MgNi2TaO6 (R3)

This crystal was derived from MgV2TaO6 (R3) by replacing V by Ni.

Method
VASP relaxed the cell in r2SCAN, with PBE PAW potentials (O, Mg, Ni, Ta_pv), a 520 eV cutoff, Gaussian smearing of 0.1 eV. That geometry also served for RPA@r2SCAN (VASP). A copy was also relaxed with PBEsol (GPAW).

Computing times, on virtual CPUs of a shared Intel Xeon server
Method | k-points | One run
r2SCAN (VASP) | 8×8×8 | not given
r2SCAN (GPAW) | 8×8×8 | 14 min on 8 CPUs
PBEsol (GPAW) | 8×8×8 | 4.2 min on 8 CPUs
r2SCAN-L (VASP) | 8×8×8 | not given
HSE06 (VASP) | 4×4×4 | not given
RPA@r2SCAN (VASP) | n/a | not given
PBEsol+DMFT (w2dynamics) | 8×8×8 | not given
One run is the wall time to compute the 10-atom cell from scratch, at fixed geometry with those k-points, plus any analysis of its bands, orbitals and charges, which differs between methods. The RPA's time for a cell covers about twenty starts of its program, on the primitive cell and several k-meshes, which count as one run. DMFT's k-points and times are for primitive cells, which can have fewer atoms, and one run covers its bands and all the iterations of its loop.

The RPA's numerical error is about 5 meV per atom in a crystal with a clear gap and 15 in one without (40 in a magnetic metal), or at times three times that, so it doesn't resolve smaller differences. Its formation energies count from magnetic elements whose own energies can be 0.1 to 0.2 eV per atom off. The density of states is a broadened average over interpolated bands, and can be 20% or more from the value at the Fermi level itself. Bulk MgNi2TaO6 was computed with parallel spins. At its relaxed geometry under PBEsol, one antiparallel start ends about 15 meV per magnetic atom higher, and no other order was tried.

Structure
data_MgNi2TaO6
_symmetry_space_group_name_H-M 'R3'
_symmetry_Int_Tables_number 146
_cell_length_a 5.043
_cell_length_b 5.043
_cell_length_c 13.841
_cell_angle_alpha 90
_cell_angle_beta 90
_cell_angle_gamma 120
loop_
_atom_site_label
_atom_site_fract_x
_atom_site_fract_y
_atom_site_fract_z
O1 0.3534 0.0214 0.2255
O2 0.0304 0.6559 0.0613
Mg1 0 0 0.9978
Ni1 0 0 0.2981
Ni2 0 0 0.7951
Ta1 0 0 0.4972

Stability
At 0 K, the machine-learned potential CHGNet 0.3.0 finds no imaginary vibration in a supercell of 80 atoms.

Properties
Formation energy (eV/atom): r2SCAN gives −2.207, PBEsol gives −1.877, RPA@r2SCAN gives −2.082
Spin moment per atom (μB): r2SCAN gives 0.30, PBEsol gives 0.30
Volume per atom (Å³): r2SCAN gives 10.16, PBEsol gives 10.06
Density of states at E_F (states/eV per atom): r2SCAN gives 0.22, PBEsol gives 0.22

It has no band gap in r2SCAN, and the states at the Fermi level are mainly Ni d and O p. Dynamical mean-field theory (PBEsol+DMFT in w2dynamics; U = 8.9 eV and J = 0.93 eV on Ni d; a static U of 8 eV on O p) describes the paramagnet at 600 K. Such results depend on U and J, and some true Mott insulators stay metals. The paramagnet is a metal whose quasiparticles are damped, so its mass enhancement is rough. It has a mass enhancement of 5.3 and unscreened d moments of up to 1.4 μB.